Relaxed structures: Cu2ZnHfS4

In Cu2ZnHfS4, a fraction x of the Cu atoms was replaced by Li. Every composition used one cell of 8 atoms with 2 of these sites, and the atoms and the lattice relaxed.

Cu2ZnHfS4 (P-42m), relaxed in PBEsol (VASP):
{"group": "P-42m", "cell": {"a": 5.406, "c": 5.262}, "sites": [["Cu", "2e", 0, 0.5, 0], ["Hf", "1c", 0, 0, 0.5], ["S", "4n", 0.2564, 0.2564, 0.2364], ["Zn", "1b", 0.5, 0.5, 0.5]]}

Cu2ZnHfS4 (P-42m), relaxed in vdW-DF3-opt2 (Quantum ESPRESSO):
{"group": "P-42m", "cell": {"a": 5.444, "c": 5.298}, "sites": [["Cu", "2e", 0, 0.5, 0], ["Hf", "1c", 0, 0, 0.5], ["S", "4n", 0.2564, 0.2564, 0.2371], ["Zn", "1b", 0.5, 0.5, 0.5]]}

Cu2ZnHfS4 (P-42m), relaxed in BLYP (Quantum ESPRESSO):
{"group": "P-42m", "cell": {"a": 5.584, "c": 5.493}, "sites": [["Cu", "2e", 0, 0.5, 0], ["Hf", "1c", 0, 0, 0.5], ["S", "4n", 0.2535, 0.2535, 0.2423], ["Zn", "1b", 0.5, 0.5, 0.5]]}

Cu2ZnHfS4 (P-42m), relaxed in r2SCAN (GPAW):
{"group": "P-42m", "cell": {"a": 5.451, "c": 5.321}, "sites": [["Cu", "2e", 0, 0.5, 0], ["Hf", "1c", 0, 0, 0.5], ["S", "4n", 0.2562, 0.2562, 0.2402], ["Zn", "1b", 0.5, 0.5, 0.5]]}

Cu2ZnHfS4 (P-42m), relaxed in LDA (SIESTA):
{"group": "P-42m", "cell": {"a": 5.358, "c": 5.202}, "sites": [["Cu", "2e", 0, 0.5, 0], ["Hf", "1c", 0, 0, 0.5], ["S", "4n", 0.2566, 0.2566, 0.236], ["Zn", "1b", 0.5, 0.5, 0.5]]}

LiCuZnHfS4 (P222), relaxed in vdW-DF3-opt2 (Quantum ESPRESSO):
{"group": "P222", "cell": {"a": 5.383, "b": 5.434, "c": 5.542}, "sites": [["Cu", "1b", 0.5, 0, 0], ["Hf", "1c", 0, 0.5, 0], ["Li", "1d", 0, 0, 0.5], ["S", "4u", 0.2595, 0.2443, 0.2504], ["Zn", "1h", 0.5, 0.5, 0.5]]}

LiCuZnHfS4 (P222), relaxed in BLYP (Quantum ESPRESSO):
{"group": "P222", "cell": {"a": 5.532, "b": 5.626, "c": 5.66}, "sites": [["Cu", "1b", 0.5, 0, 0], ["Hf", "1c", 0, 0.5, 0], ["Li", "1d", 0, 0, 0.5], ["S", "4u", 0.2564, 0.2492, 0.2481], ["Zn", "1h", 0.5, 0.5, 0.5]]}

LiCuZnHfS4 (P222), relaxed in r2SCAN (GPAW):
{"group": "P222", "cell": {"a": 5.402, "b": 5.475, "c": 5.537}, "sites": [["Cu", "1b", 0.5, 0, 0], ["Hf", "1c", 0, 0.5, 0], ["Li", "1d", 0, 0, 0.5], ["S", "4u", 0.2605, 0.2485, 0.2494], ["Zn", "1h", 0.5, 0.5, 0.5]]}

LiCuZnHfS4 (P222), relaxed in LDA (SIESTA):
{"group": "P222", "cell": {"a": 5.306, "b": 5.323, "c": 5.451}, "sites": [["Cu", "1b", 0.5, 0, 0], ["Hf", "1c", 0, 0.5, 0], ["Li", "1d", 0, 0, 0.5], ["S", "4u", 0.2603, 0.2432, 0.2504], ["Zn", "1h", 0.5, 0.5, 0.5]]}

Li2ZnHfS4 (P-42m), relaxed in vdW-DF3-opt2 (Quantum ESPRESSO):
{"group": "P-42m", "cell": {"a": 5.46, "c": 5.687}, "sites": [["Hf", "1c", 0, 0, 0.5], ["Li", "2e", 0, 0.5, 0], ["S", "4n", 0.2535, 0.2535, 0.2548], ["Zn", "1b", 0.5, 0.5, 0.5]]}

Li2ZnHfS4 (P-42m), relaxed in BLYP (Quantum ESPRESSO):
{"group": "P-42m", "cell": {"a": 5.605, "c": 5.821}, "sites": [["Hf", "1c", 0, 0, 0.5], ["Li", "2e", 0, 0.5, 0], ["S", "4n", 0.251, 0.251, 0.2581], ["Zn", "1b", 0.5, 0.5, 0.5]]}

Li2ZnHfS4 (P-42m), relaxed in r2SCAN (GPAW):
{"group": "P-42m", "cell": {"a": 5.469, "c": 5.746}, "sites": [["Hf", "1c", 0, 0, 0.5], ["Li", "2e", 0, 0.5, 0], ["S", "4n", 0.2536, 0.2536, 0.2599], ["Zn", "1b", 0.5, 0.5, 0.5]]}
